Relaxed structures: NbW3S4Se4

One point defect at a time was put into NbW3S4Se4: Se vacancy (site 1 of 4); Nb-on-W antisite (site 2 of 3); W vacancy (site 3 of 3). The perfect cell has 36 atoms. Its lattice was held, and the atoms relaxed.

A neutral Se vacancy (site 1 of 4) in NbW3S4Se4 (P3m1), 36-atom cell, relaxed in PBE+D3(BJ) (VASP):
{"group": "P31m", "cell": {"a": 5.618, "c": 24.86}, "sites": [["Nb", "3c", 0, 0.3341, 0.8751], ["S", "1a", 0, 0, 0.3117], ["S", "2b", "1/3", "2/3", 0.3117], ["S", "3c", 0, 0.3331, 0.062], ["S", "3c", 0, 0.3332, 0.686], ["S", "3c", 0, 0.3333, 0.5617], ["Se", "1a", 0, 0, 0.4421], ["Se", "1a", 0, 0, 0.9453], ["Se", "2b", "1/3", "2/3", 0.4421], ["Se", "2b", "1/3", "2/3", 0.8035], ["Se", "2b", "1/3", "2/3", 0.945], ["Se", "3c", 0, 0.3334, 0.1923], ["W", "1a", 0, 0, 0.1234], ["W", "1a", 0, 0, 0.6237], ["W", "2b", "1/3", "2/3", 0.1234], ["W", "2b", "1/3", "2/3", 0.6238], ["W", "3c", 0, 0.3333, 0.3733]]}

A neutral Nb-on-W antisite (site 2 of 3) in NbW3S4Se4 (P3m1), 36-atom cell, relaxed in PBE+D3(BJ) (VASP):
{"group": "P31m", "cell": {"a": 5.618, "c": 24.86}, "sites": [["Nb", "1a", 0, 0, 0.123], ["Nb", "3c", 0, 0.3334, 0.875], ["S", "1a", 0, 0, 0.3113], ["S", "2b", "1/3", "2/3", 0.3114], ["S", "3c", 0, 0.3333, 0.5618], ["S", "3c", 0, 0.3333, 0.6861], ["S", "3c", 0, 0.3406, 0.0616], ["Se", "1a", 0, 0, 0.4417], ["Se", "1a", 0, 0, 0.8044], ["Se", "1a", 0, 0, 0.9454], ["Se", "2b", "1/3", "2/3", 0.4417], ["Se", "2b", "1/3", "2/3", 0.8043], ["Se", "2b", "1/3", "2/3", 0.9455], ["Se", "3c", 0, 0.3377, 0.1926], ["W", "1a", 0, 0, 0.6239], ["W", "2b", "1/3", "2/3", 0.1233], ["W", "2b", "1/3", "2/3", 0.6239], ["W", "3c", 0, 0.3333, 0.3729]]}

A neutral W vacancy (site 3 of 3) in NbW3S4Se4 (P3m1), 36-atom cell, relaxed in PBE+D3(BJ) (VASP):
{"group": "P31m", "cell": {"a": 5.618, "c": 24.86}, "sites": [["Nb", "1a", 0, 0, 0.8755], ["Nb", "2b", "1/3", "2/3", 0.8755], ["S", "1a", 0, 0, 0.0637], ["S", "1a", 0, 0, 0.5621], ["S", "1a", 0, 0, 0.6863], ["S", "2b", "1/3", "2/3", 0.0635], ["S", "2b", "1/3", "2/3", 0.5622], ["S", "2b", "1/3", "2/3", 0.6864], ["S", "3c", 0, 0.6617, 0.3105], ["Se", "1a", 0, 0, 0.1938], ["Se", "2b", "1/3", "2/3", 0.194], ["Se", "3c", 0, 0.6635, 0.4385], ["Se", "3c", 0, 0.6667, 0.9459], ["Se", "3c", 0, 0.6667, 0.805], ["W", "2b", "1/3", "2/3", 0.3671], ["W", "3c", 0, 0.6662, 0.125], ["W", "3c", 0, 0.6664, 0.6244]]}
